Relaxed structures: BN

In BN, one N atom in 12 was replaced by C or O. All runs used one cell of 24 atoms, in which the atoms and the lattice relaxed.

C substituting for N in BN (Fmm2), 1 in 12, spin-polarized, relaxed in rev-vdW-DF2 (VASP):
24
Lattice="0 6.5108 0 3.793 3.2554 4.3737 3.793 3.2554 -4.3737" pbc="T T T"
B 3.793 3.255 -4.315
N 3.793 6.511 -3.649
B 2.521 3.255 -2.168
B 3.793 6.511 -2.19
B 5.066 9.766 -2.168
N 2.545 6.511 -1.464
N 5.041 6.511 -1.464
N 3.793 3.255 -1.449
B 1.253 3.255 -0.012
B 3.793 3.255 0.004
B 2.527 6.511 0
B 5.06 6.511 0
B 6.334 9.766 -0.012
N 2.509 3.255 0.706
N 3.793 6.511 0.722
N 5.077 9.766 0.706
N 1.272 6.511 0.759
N 6.314 6.511 0.759
B 2.484 3.255 2.157
B 3.793 6.511 2.179
B 5.102 9.766 2.157
C 3.793 3.255 2.916
N 2.539 6.511 2.913
N 5.047 6.511 2.913

O substituting for N in BN (Fmm2), 1 in 12, relaxed in rev-vdW-DF2 (VASP):
24
Lattice="0 6.2201 0 3.756 3.11 4.3633 3.756 3.11 -4.3633" pbc="T T T"
B 3.756 3.11 -4.327
N 3.756 6.22 -3.629
B 2.506 3.11 -2.186
B 3.756 6.22 -2.191
B 5.006 9.33 -2.186
N 3.756 3.11 -1.453
N 1.254 3.11 -1.448
N 2.498 6.22 -1.445
N 5.014 6.22 -1.445
N 6.258 9.33 -1.448
B 1.252 3.11 -0.005
B 3.756 3.11 -0.014
B 2.51 6.22 -0.004
B 5.002 6.22 -0.004
B 6.259 9.33 -0.005
N 2.512 3.11 0.74
N 1.248 6.22 0.723
N 3.756 6.22 0.732
N 6.264 6.22 0.723
N 5 9.33 0.74
B 2.467 3.11 2.154
B 3.756 6.22 2.176
B 5.045 9.33 2.154
O 3.756 3.11 2.923
